Relaxed structures: Mg4InSb

Films of Mg4InSb with (11-20) faces were cut to different thicknesses. Each has the bulk's composition, and bare surfaces. Indices refer to the conventional cell of the ordered crystal (R-3m). The in-plane lattice was held at the bulk's, and all atoms relaxed.

The (11-20) surface of Mg4InSb (R-3m), 4.8 Å film, relaxed in PBEsol (Quantum ESPRESSO):
12
Lattice="8.3291 -0.034 0 -2.6968 7.8043 0 0 0 15.3761" pbc="T T F"
In 4.165 -0.017 6.278
Sb -1.348 3.902 6.516
Mg 4.074 2.843 6.611
Mg 1.559 4.927 6.611
Mg 6.676 1.014 6.781
Mg -1.044 6.756 6.781
Mg 0.304 2.854 8.595
Mg 5.328 4.916 8.595
Mg 2.907 1.025 8.765
Mg 2.725 6.746 8.765
Sb 0 0 8.86
In 2.816 3.885 9.098

The (11-20) surface of Mg4InSb (R-3m), 7.1 Å film, relaxed in PBEsol (Quantum ESPRESSO):
18
Lattice="8.3291 -0.034 0 -2.6968 7.8043 0 0 0 17.7521" pbc="T T F"
In 4.165 -0.017 6.325
Mg 6.924 0.863 6.362
Mg -1.292 6.907 6.362
Sb -1.348 3.902 6.451
Mg 4.336 2.773 6.749
Mg 1.297 4.998 6.749
Sb 0 0 8.876
Mg 2.841 0.888 8.876
Mg -0.003 2.953 8.876
In 2.816 3.885 8.876
Mg 5.636 4.817 8.876
Mg 2.791 6.882 8.876
Mg 4.336 2.773 11.004
Mg 1.297 4.998 11.004
Sb -1.348 3.902 11.301
In 4.165 -0.017 11.427
Mg 6.924 0.863 11.39
Mg -1.292 6.907 11.39

The (11-20) surface of Mg4InSb (R-3m), 9.5 Å film, relaxed in PBEsol (Quantum ESPRESSO):
24
Lattice="8.3291 -0.034 0 -2.6968 7.8043 0 0 0 20.1282" pbc="T T F"
In 4.165 -0.017 6.213
Mg 4.099 2.83 6.463
Sb -1.348 3.902 6.519
Mg 1.533 4.94 6.463
Mg 6.614 1.056 6.847
Mg -0.982 6.714 6.847
Mg 2.981 1.019 8.84
Mg 0.159 3.029 8.845
In 2.816 3.885 8.799
Mg 5.473 4.741 8.845
Mg 2.651 6.751 8.84
Sb 0 0 8.885
Sb -1.348 3.902 11.243
In 4.165 -0.017 11.33
Mg 6.822 0.839 11.283
Mg 4 2.849 11.288
Mg 1.633 4.921 11.288
Mg -1.189 6.932 11.283
Mg 0.366 2.812 13.281
Mg 5.266 4.958 13.281
Sb 0 0 13.609
Mg 2.881 1.038 13.665
Mg 2.751 6.732 13.665
In 2.816 3.885 13.915
